Relaxed structures: Ti5GaSi2

One point defect at a time was put into Ti5GaSi2: Ti vacancy (14-fold site); Ti vacancy (11-fold site); Ga vacancy. The perfect cell has 32 atoms. Its lattice was held, and the atoms relaxed.

Ti5GaSi2 (I4/mcm), relaxed in r2SCAN:
{"group": "I4/mcm", "cell": {"a": 6.614, "c": 11.421}, "sites": [["Ga", "4a", 0, 0, 0.25], ["Si", "8h", 0.1317, 0.3683, 0], ["Ti", "4c", 0, 0, 0], ["Ti", "16l", 0.1615, 0.3385, 0.3496]]}

Ti5GaSi2 (I4/mcm), relaxed in PBEsol:
{"group": "I4/mcm", "cell": {"a": 6.578, "c": 11.292}, "sites": [["Ga", "4a", 0, 0, 0.25], ["Si", "8h", 0.1326, 0.3674, 0], ["Ti", "4c", 0, 0, 0], ["Ti", "16l", 0.1613, 0.3387, 0.3487]]}

A neutral Ti vacancy (14-fold site) in Ti5GaSi2 (I4/mcm), 32-atom cell, relaxed in r2SCAN:
{"group": "C2/m", "cell": {"a": 9.354, "b": 11.421, "c": 9.354, "beta": 90.0}, "sites": [["Ga", "4g", 0, 0.2596, 0], ["Ga", "4h", 0, 0.2484, 0.5], ["Si", "4i", 0.1187, 0.5, 0.7509], ["Si", "4i", 0.1216, 0, 0.2519], ["Si", "4i", 0.2476, 0.5, 0.1211], ["Si", "4i", 0.25, 0.5, 0.3809], ["Ti", "2b", 0, 0.5, 0], ["Ti", "2c", 0, 0, 0.5], ["Ti", "2d", 0, 0.5, 0.5], ["Ti", "8j", 0.0856, 0.1484, 0.7554], ["Ti", "8j", 0.0874, 0.3494, 0.251], ["Ti", "8j", 0.2445, 0.1501, 0.0863], ["Ti", "8j", 0.2494, 0.3504, 0.5874]]}

A neutral Ti vacancy (14-fold site) in Ti5GaSi2 (I4/mcm), 32-atom cell, relaxed in PBEsol:
{"group": "C2/m", "cell": {"a": 9.303, "b": 11.292, "c": 9.303, "beta": 90.0}, "sites": [["Ga", "4g", 0, 0.2575, 0], ["Ga", "4h", 0, 0.2489, 0.5], ["Si", "4i", 0.1178, 0.5, 0.7508], ["Si", "4i", 0.12, 0, 0.2505], ["Si", "4i", 0.2491, 0.5, 0.1192], ["Si", "4i", 0.2499, 0, 0.6185], ["Ti", "2b", 0, 0.5, 0], ["Ti", "2c", 0, 0, 0.5], ["Ti", "2d", 0, 0.5, 0.5], ["Ti", "8j", 0.086, 0.1497, 0.7542], ["Ti", "8j", 0.088, 0.3487, 0.2503], ["Ti", "8j", 0.246, 0.1514, 0.087], ["Ti", "8j", 0.2498, 0.3498, 0.5876]]}

A neutral Ti vacancy (11-fold site) in Ti5GaSi2 (I4/mcm), 32-atom cell, relaxed in r2SCAN:
31
Lattice="-3.307 3.307 5.7105 3.307 -3.307 5.7105 6.6141 6.6141 0" pbc="T T T"
Ti 2.304 0.999 1.709
Ti 4.456 5.562 1.691
Ga 3.334 3.272 2.835
Ga 0.035 -0.024 2.863
Ti 2.236 5.543 3.86
Ti 4.351 7.658 3.945
Ti 2.293 -1.014 4.034
Ti 4.364 1.057 4.029
Ti 5.54 4.34 3.988
Ti 1.185 2.098 4.075
Si -0.869 2.438 5.625
Si 0.867 4.174 5.595
Ti 3.309 -3.296 5.71
Ti 0.012 0.002 5.71
Ti 3.3 3.325 5.706
Si 7.48 4.172 5.685
Si 4.167 5.743 5.662
Ti 0.018 6.607 5.706
Si 2.436 7.474 5.662
Si 5.703 2.396 5.83
Si 4.188 -0.81 5.874
Si 2.497 0.88 5.874
Ti 2.174 -1.133 7.444
Ti 0.999 2.304 7.42
Ti 5.562 4.456 7.401
Ti 2.211 5.518 7.375
Ti 4.39 7.697 7.387
Ga 3.272 3.334 8.546
Ga -0.024 0.035 8.573
Ti 4.34 5.54 9.698
Ti 2.098 1.185 9.785

A neutral Ti vacancy (11-fold site) in Ti5GaSi2 (I4/mcm), 32-atom cell, relaxed in PBEsol:
31
Lattice="-3.2892 3.2892 5.6459 3.2892 -3.2892 5.6459 6.5784 6.5784 0" pbc="T T T"
Ti 2.296 0.984 1.701
Ti 4.439 5.521 1.682
Ga 0.036 -0.03 2.837
Ga 3.309 3.255 2.788
Ti 2.223 5.512 3.791
Ti 5.518 4.301 3.938
Ti 4.331 7.62 3.888
Ti 2.281 -1.009 3.995
Ti 4.344 1.054 3.979
Ti 1.171 2.092 4.011
Si 0.868 4.157 5.526
Si -0.872 2.417 5.554
Ti 3.278 3.316 5.625
Si 7.442 4.152 5.636
Si 4.151 5.711 5.588
Ti 0.027 6.567 5.625
Si 2.422 7.441 5.588
Ti 3.293 -3.273 5.652
Ti 0.016 0.004 5.652
Si 4.181 -0.804 5.816
Si 2.485 0.892 5.816
Si 5.647 2.358 5.807
Ti 0.984 2.296 7.347
Ti 5.521 4.439 7.328
Ti 2.202 5.491 7.293
Ti 4.364 7.654 7.312
Ti 2.171 -1.118 7.381
Ga 3.255 3.309 8.434
Ga -0.03 0.036 8.483
Ti 4.301 5.518 9.584
Ti 2.092 1.171 9.657

A neutral Ga vacancy in Ti5GaSi2 (I4/mcm), 32-atom cell, relaxed in r2SCAN:
{"group": "C222", "cell": {"a": 9.354, "b": 11.421, "c": 9.354}, "sites": [["Ga", "2a", 0, 0, 0], ["Ga", "2c", 0, 0.5, 0.5], ["Ga", "2d", 0, 0, 0.5], ["Si", "4k", 0.25, 0.25, 0.6174], ["Si", "4k", 0.25, 0.25, 0.8837], ["Si", "8l", 0.1168, 0.2518, 0.2484], ["Ti", "4g", 0, 0.255, 0], ["Ti", "4h", 0, 0.2506, 0.5], ["Ti", "8l", 0.0895, 0.099, 0.7509], ["Ti", "8l", 0.0908, 0.4012, 0.7462], ["Ti", "8l", 0.2444, 0.0989, 0.0895], ["Ti", "8l", 0.2496, 0.0992, 0.4095]]}

A neutral Ga vacancy in Ti5GaSi2 (I4/mcm), 32-atom cell, relaxed in PBEsol:
{"group": "C222", "cell": {"a": 9.303, "b": 11.292, "c": 9.303}, "sites": [["Ga", "2a", 0, 0, 0], ["Ga", "2c", 0, 0.5, 0.5], ["Ga", "2d", 0, 0, 0.5], ["Si", "4k", 0.25, 0.25, 0.6167], ["Si", "4k", 0.25, 0.25, 0.8846], ["Si", "8l", 0.116, 0.2517, 0.2486], ["Ti", "4g", 0, 0.2561, 0], ["Ti", "4h", 0, 0.2506, 0.5], ["Ti", "8l", 0.0897, 0.0982, 0.751], ["Ti", "8l", 0.0911, 0.4024, 0.747], ["Ti", "8l", 0.245, 0.0977, 0.0899], ["Ti", "8l", 0.2497, 0.0985, 0.4094]]}
